Relaxed structures: TiO2

The amount of N in TiO2 was varied, by putting it in place of one O atom (site 3 of 4) in cells of 48, 24 and 12 atoms. In each cell the atoms and the lattice relaxed.

N substituting for O (site 3 of 4) in TiO2 (C2/m), 3.12% N, spin-polarized, relaxed in PBE:
48
Lattice="0 7.5085 0 1.9225 -3.7543 -6.3641 -12.2708 0 -0.0001" pbc="T T T"
O -2.601 -1.884 -6.346
O -8.716 0 -6.347
O -2.601 1.884 -6.346
Ti -2.374 -1.878 -4.585
Ti -8.502 0 -4.583
Ti -2.374 1.878 -4.585
Ti -5.993 -1.882 -4.504
O -0.349 -1.88 -4.507
O -6.469 0 -4.507
Ti 0.121 0 -4.531
Ti -5.993 1.882 -4.504
O -0.349 1.88 -4.507
Ti -8.497 3.754 -4.511
Ti 0.134 3.754 -4.524
O -6.442 3.754 -4.443
O -8.126 -1.881 -4.21
O -2 0 -4.192
O -8.126 1.881 -4.21
O -1.988 3.754 -4.168
O -10.348 0 -4.066
O -4.209 -1.873 -4.004
O -4.209 1.873 -4.004
O -10.361 3.754 -3.974
O -0.026 0 -2.401
O -6.146 1.864 -2.353
O -6.146 5.645 -2.353
O -0.014 3.754 -2.344
O -8.352 0 -2.24
O -2.238 1.875 -2.194
O -8.358 3.754 -2.169
O -2.238 5.634 -2.194
Ti -10.473 0 -1.9
O -3.873 0 -1.864
O -3.885 3.754 -1.867
Ti -1.826 0 -1.783
O -10.014 1.873 -1.833
Ti -7.966 1.868 -1.754
Ti -4.343 1.872 -1.838
Ti -10.499 3.754 -1.836
Ti -1.853 3.754 -1.789
O -10.014 5.636 -1.833
Ti -7.966 5.64 -1.754
Ti -4.343 5.637 -1.838
N -10.602 0 -0.005
O -1.608 0 -0.021
O -7.74 1.852 -0.01
O -1.647 3.754 -0.032
O -7.74 5.657 -0.01

N substituting for O (site 3 of 4) in TiO2 (C2/m), 6.25% N, spin-polarized, relaxed in PBE:
24
Lattice="-6.1361 1.8771 -0.0064 -0.0003 7.5073 -0.0025 1.9169 -3.7516 -6.3888" pbc="T T T"
O -2.597 1.892 -6.38
Ti -2.372 1.881 -4.616
O -0.316 -1.878 -4.475
Ti 0.129 -0.003 -4.536
O -0.346 1.88 -4.533
Ti 0.142 3.759 -4.529
Ti -2.366 5.63 -4.543
O -2.011 -0.003 -4.266
O -1.993 3.758 -4.229
O -4.215 1.889 -4.077
O -4.226 5.621 -3.99
O -0.04 0.009 -2.41
O -0.023 3.748 -2.356
O -2.227 1.875 -2.249
O -2.236 5.634 -2.184
Ti -4.342 1.875 -1.905
O -3.886 7.513 -1.851
Ti -1.824 0.01 -1.757
Ti -1.845 3.746 -1.766
O -3.89 3.751 -1.84
Ti -4.365 5.633 -1.844
N -4.481 1.865 -0.011
O -1.627 3.732 -0.023
O -1.595 7.527 -0.012

N substituting for O (site 3 of 4) in TiO2 (C2/m), 12.5% N, spin-polarized, relaxed in PBE:
12
Lattice="0 -3.7443 0 -6.1433 1.8722 -0.022 1.9022 0 -6.4481" pbc="T T T"
Ti -2.375 -1.872 -4.618
Ti 0.133 0 -4.575
O -0.33 -1.872 -4.542
O -2.021 0 -4.334
O -4.239 -1.872 -4.082
O -0.062 0 -2.425
O -2.243 -1.872 -2.245
Ti -4.373 -1.872 -1.93
O -3.911 0 -1.829
Ti -1.835 0 -1.75
N -4.493 -1.872 -0.029
O -1.6 0 -0.012
